Relaxed structures: V2Pt3S3Se7

One point defect at a time was put into a sheet of V2Pt3S3Se7: Pt vacancy (site 2 of 3); Se vacancy (site 6 of 7). The perfect cell has 30 atoms. Its lattice was held, and the atoms relaxed.

A sheet of V2Pt3S3Se7, spin-polarized, relaxed in r2SCAN:
30
Lattice="15.0334 -0.001 0 -0.8504 7.1023 0 0 0 16.3975" pbc="T T F"
Se 13.889 1.663 6.468
Se 13.464 5.214 6.468
Se 10.749 3.088 6.727
Se 10.324 6.639 6.727
Se 7.766 0.93 6.816
S 4.672 2.36 6.803
Se 7.341 4.481 6.816
S 4.247 5.912 6.803
Se 2.04 0.244 6.928
Se 1.615 3.796 6.928
V 12.198 1.46 8.127
Pt 8.713 2.844 8.109
Pt 14.459 3.532 8.111
V 11.773 5.012 8.127
Pt 8.288 6.395 8.109
Pt 14.034 7.084 8.111
Pt 5.704 0.683 8.241
Pt 5.279 4.234 8.241
V 3.02 2.163 8.312
V 2.595 5.714 8.312
S 9.988 1.196 9.255
S 9.563 4.747 9.255
Se 0.682 1.883 9.483
Se 6.63 2.595 9.544
Se 0.257 5.434 9.483
Se 6.204 6.146 9.544
S 12.544 3.303 9.576
S 12.119 6.854 9.576
Se 3.812 0.456 9.953
Se 3.386 4.008 9.953

A sheet of V2Pt3S3Se7, spin-polarized, relaxed in PBEsol (doubtful: it relaxed to a cell whose proportions differ from the given one's by over 8%):
30
Lattice="14.8773 0.0095 0 -0.8366 6.9871 0 0 0 16.3975" pbc="T T F"
Se 13.727 1.643 6.455
Se 13.309 5.137 6.455
Se 7.666 0.918 6.82
S 4.596 2.322 6.762
Se 10.68 3.051 6.758
Se 7.248 4.412 6.82
S 4.178 5.816 6.762
Se 10.262 6.544 6.758
Se 2.013 0.241 6.94
Se 1.595 3.734 6.94
Pt 8.634 2.806 8.111
Pt 14.284 3.482 8.12
Pt 8.215 6.3 8.111
Pt 13.866 6.976 8.12
Pt 5.602 0.671 8.219
V 12.112 1.45 8.159
Pt 5.184 4.165 8.219
V 11.694 4.944 8.159
V 3.004 2.131 8.299
V 2.586 5.624 8.299
S 9.926 1.189 9.241
S 9.507 4.682 9.241
Se 0.717 1.857 9.474
Se 6.562 2.558 9.537
Se 0.298 5.351 9.474
Se 6.143 6.051 9.537
S 12.408 3.257 9.61
S 11.99 6.751 9.61
Se 3.741 0.448 9.947
Se 3.323 3.941 9.947

A neutral Pt vacancy (site 2 of 3) in a sheet of V2Pt3S3Se7, 30-atom cell, spin-polarized, relaxed in r2SCAN:
29
Lattice="15.0334 -0.001 0 -0.8504 7.1023 0 0 0 16.3975" pbc="T T F"
Se 7.27 4.919 6.374
Se 13.552 5.252 6.494
Se 10.381 6.81 6.649
Se 13.637 1.693 6.832
S 4.629 2.169 6.768
S 4.176 5.746 6.833
Se 2.022 0.323 6.884
Se 1.577 3.873 6.893
Se 7.846 1.12 7.067
Se 10.338 3.269 7.095
Pt 5.496 4.092 7.937
Pt 5.721 0.478 8.145
V 11.901 5.072 8.145
Pt 8.382 6.376 8.062
Pt 14.485 3.61 8.178
Pt 14.077 7.094 8.16
V 2.899 2.387 8.298
V 2.487 5.94 8.376
V 11.51 1.321 8.494
S 9.632 4.517 8.817
Se 7.052 2.405 8.977
Se 6.306 5.925 9.41
Se 0.665 1.918 9.529
S 12.544 3.301 9.538
Se 0.311 5.483 9.608
S 12.157 6.869 9.564
Se 3.679 4 9.833
Se 3.939 0.499 9.943
S 9.961 0.764 9.895

A neutral Pt vacancy (site 2 of 3) in a sheet of V2Pt3S3Se7, 30-atom cell, spin-polarized, relaxed in PBEsol (doubtful: it relaxed to a cell whose proportions differ from the given one's by over 8%):
29
Lattice="14.8773 0.0095 0 -0.8366 6.9871 0 0 0 16.3975" pbc="T T F"
Se 7.22 4.904 6.373
Se 13.345 5.209 6.55
S 4.575 2.229 6.615
Se 10.312 6.572 6.637
S 4.117 5.685 6.722
Se 2.026 0.334 6.934
Se 13.432 1.669 6.857
Se 1.53 3.805 6.928
Se 7.727 1.043 7.05
Se 10.28 3.198 7.212
Pt 5.429 4.074 7.884
Pt 5.552 0.513 8.131
Pt 8.316 6.295 8.111
Pt 14.777 0.01 8.21
V 3.041 2.33 8.22
Pt 14.292 3.573 8.206
V 11.781 5.045 8.282
V 2.542 5.669 8.314
V 11.384 1.136 8.406
S 9.55 4.446 8.942
Se 6.961 2.402 8.97
Se 6.234 5.847 9.419
Se 0.774 1.934 9.483
S 12.366 3.192 9.527
Se 0.366 5.385 9.598
S 12.059 6.792 9.677
S 9.804 0.851 9.85
Se 3.727 3.988 9.819
Se 3.752 0.532 9.872

A neutral Se vacancy (site 6 of 7) in a sheet of V2Pt3S3Se7, 30-atom cell, spin-polarized, relaxed in r2SCAN:
29
Lattice="15.0334 -0.001 0 -0.8504 7.1023 0 0 0 16.3975" pbc="T T F"
Se 10.318 6.75 6.534
Se 13.878 1.728 6.595
S 4.036 5.902 6.598
Se 7.832 0.838 6.763
S 4.742 2.316 6.797
Se 10.69 3.041 6.755
Se 7.348 4.368 6.791
Se 13.35 5.209 6.76
Se 2.021 0.297 6.939
Se 1.711 3.814 6.994
V 11.129 5.132 8.04
Pt 5.786 0.639 8.138
Pt 8.65 2.718 8.078
Pt 8.345 6.296 8.053
Pt 14.923 0.063 8.196
Pt 14.58 3.549 8.19
Pt 5.301 4.174 8.152
V 2.628 5.884 8.219
V 12.216 1.525 8.303
V 3.197 2.122 8.383
S 9.954 1.133 9.269
S 9.325 4.575 9.43
Se 6.258 6.079 9.415
S 12.514 3.394 9.475
Se 0.32 5.495 9.521
S 12.049 6.869 9.533
Se 0.845 1.921 9.564
Se 3.528 4.053 9.872
Se 4.087 0.488 9.961

A neutral Se vacancy (site 6 of 7) in a sheet of V2Pt3S3Se7, 30-atom cell, spin-polarized, relaxed in PBEsol (doubtful: it relaxed to a cell whose proportions differ from the given one's by over 8%):
29
Lattice="14.8773 0.0095 0 -0.8366 6.9871 0 0 0 16.3975" pbc="T T F"
Se 13.733 1.639 6.55
S 3.937 5.823 6.516
Se 10.274 6.782 6.605
S 4.676 2.263 6.722
Se 13.124 5.05 6.73
Se 7.761 0.853 6.787
Se 7.274 4.308 6.811
Se 1.948 0.213 6.94
Se 10.666 3.165 6.89
Se 1.706 3.702 6.951
Pt 5.686 0.616 8.094
Pt 8.58 2.699 8.119
Pt 14.413 3.433 8.146
Pt 5.184 4.096 8.107
Pt 8.304 6.229 8.072
V 11.16 5.299 8.236
V 2.618 5.753 8.184
Pt 13.811 6.973 8.223
V 12.126 1.507 8.281
V 3.168 2.01 8.316
S 9.886 1.155 9.288
S 9.312 4.539 9.412
Se 6.169 5.962 9.368
Se 0.858 1.821 9.5
S 12.399 3.433 9.465
Se 0.339 5.343 9.48
Se 3.428 3.933 9.825
S 11.917 6.859 9.761
Se 4.035 0.437 9.941
